Relaxed structures: B2PAs

In B2PAs, every As atom was replaced by N or Sb. Each began in the structure of B2PAs, and the atoms and the lattice relaxed within its symmetry.

B2PAs (P-4m2), relaxed in TM (VASP):
{"group": "P-4m2", "cell": {"a": 3.275, "c": 4.639}, "sites": [["As", "1a", 0, 0, 0], ["B", "2g", 0, 0.5, 0.2636], ["P", "1c", 0.5, 0.5, 0.5]]}

B2PN (P-4m2), relaxed in TM (VASP):
{"group": "P-4m2", "cell": {"a": 2.887, "c": 4.128}, "sites": [["B", "2g", 0, 0.5, 0.2067], ["N", "1a", 0, 0, 0], ["P", "1c", 0.5, 0.5, 0.5]]}

B2PSb (P-4m2), relaxed in r2SCAN (VASP):
{"group": "P-4m2", "cell": {"a": 3.445, "c": 4.94}, "sites": [["B", "2g", 0, 0.5, 0.2844], ["P", "1c", 0.5, 0.5, 0.5], ["Sb", "1a", 0, 0, 0]]}

B2PSb (P-4m2), relaxed in TM (VASP):
{"group": "P-4m2", "cell": {"a": 3.418, "c": 4.909}, "sites": [["B", "2g", 0, 0.5, 0.2861], ["P", "1c", 0.5, 0.5, 0.5], ["Sb", "1a", 0, 0, 0]]}

B2PSb (P-4m2), relaxed in HSE06 (VASP):
{"group": "P-4m2", "cell": {"a": 3.431, "c": 4.919}, "sites": [["B", "2g", 0, 0.5, 0.284], ["P", "1c", 0.5, 0.5, 0.5], ["Sb", "1a", 0, 0, 0]]}

B2PSb (P-4m2), held on the lattice of B2PAs, relaxed in r2SCAN (VASP):
{"group": "P-4m2", "cell": {"a": 3.292, "c": 4.662}, "sites": [["B", "2g", 0, 0.5, 0.2883], ["P", "1c", 0.5, 0.5, 0.5], ["Sb", "1a", 0, 0, 0]]}

B2PSb (P-4m2), held on the lattice of B2PAs, relaxed in PBEsol (Quantum ESPRESSO):
{"group": "P-4m2", "cell": {"a": 3.286, "c": 4.653}, "sites": [["B", "2g", 0, 0.5, 0.2881], ["P", "1c", 0.5, 0.5, 0.5], ["Sb", "1a", 0, 0, 0]]}

B2PSb (P-4m2), held on the lattice of B2PAs, relaxed in TM (VASP):
{"group": "P-4m2", "cell": {"a": 3.275, "c": 4.639}, "sites": [["B", "2g", 0, 0.5, 0.29], ["P", "1c", 0.5, 0.5, 0.5], ["Sb", "1a", 0, 0, 0]]}

B2PSb (P-4m2), held on the lattice of B2PAs, relaxed in HSE06 (VASP):
{"group": "P-4m2", "cell": {"a": 3.282, "c": 4.648}, "sites": [["B", "2g", 0, 0.5, 0.2878], ["P", "1c", 0.5, 0.5, 0.5], ["Sb", "1a", 0, 0, 0]]}
